Relaxed structures: W3Mo3Cr2N8

The amount of Sb in W3Mo3Cr2N8 was varied, by putting it in place of one Mo atom (site 3 of 3) in cells of 48 and 32 atoms. In each cell the atoms and the lattice relaxed.

W3Mo3Cr2N8 (P3m1), relaxed in HSE12:
{"group": "P3m1", "cell": {"a": 2.798, "c": 22.224}, "sites": [["Cr", "1a", 0, 0, 0.1279], ["Cr", "1a", 0, 0, 0.4961], ["Mo", "1a", 0, 0, 0.0088], ["Mo", "1a", 0, 0, 0.2472], ["Mo", "1a", 0, 0, 0.3758], ["N", "1b", "1/3", "2/3", 0.0727], ["N", "1b", "1/3", "2/3", 0.1826], ["N", "1b", "1/3", "2/3", 0.5583], ["N", "1b", "1/3", "2/3", 0.6793], ["N", "1c", "2/3", "1/3", 0.3154], ["N", "1c", "2/3", "1/3", 0.4352], ["N", "1c", "2/3", "1/3", 0.8171], ["N", "1c", "2/3", "1/3", 0.9387], ["W", "1a", 0, 0, 0.6177], ["W", "1a", 0, 0, 0.7482], ["W", "1a", 0, 0, 0.8787]]}
